Cubic Ge3Sb4 from first principles

Ge3Sb4 was built from Si3N4 (P63/m) by replacing Si by Ge, then relaxing it anew from a structure of space group I-43d, then replacing N by Sb.

We optimised the atoms and lattice with plane-wave PBEsol in GPAW, keeping the symmetry. For comparison we relaxed it with the machine-learned potential SevenNet-l3i5.

Computing times, on virtual CPUs of a shared server
Method | k-points | One run
PBEsol (GPAW) | 4×4×4 | 7.6 min on 6 CPUs
mBJ (VASP) | 4×4×4 | not given
SevenNet-l3i5 | n/a | under 1 s on 1 CPU
One run is the wall time to compute the 14-atom cell from scratch, at fixed geometry with those k-points, plus any analysis of its bands, orbitals and charges, which differs between methods.

An atom moved by 1.3 Å as the cell relaxed, so its bonds may not be those that it was built with.

The crystal is cubic (I-43d). Its primitive cell in POSCAR format:
Ge3Sb4
1.0
-4.3394 4.3394 4.3394
4.3394 -4.3394 4.3394
4.3394 4.3394 -4.3394
Sb Ge
8 6
Direct
0.5 0 0.8707
0.3707 0.5 0
0.1293 0.1293 0.1293
0 0.3707 0.5
0.6293 0.6293 0.6293
0 0.8707 0.5
0.5 0 0.3707
0.8707 0.5 0
0.375 0.25 0.625
0.625 0.375 0.25
0.875 0.125 0.75
0.25 0.625 0.375
0.75 0.875 0.125
0.125 0.75 0.875

Ge has 8 Sb at 2.84 to 3.19 Å.

At 0 K, SevenNet-l3i5 finds no imaginary vibration at the zone centre. In PBEsol it is unstable against its elements.

Formation energy (eV/atom): PBEsol gives 0.200, SevenNet-l3i5 gives 0.213
Volume per atom (Å³): PBEsol gives 23.35, SevenNet-l3i5 gives 28.70
Bulk modulus (GPa): SevenNet-l3i5 gives 9

It has no band gap in PBEsol.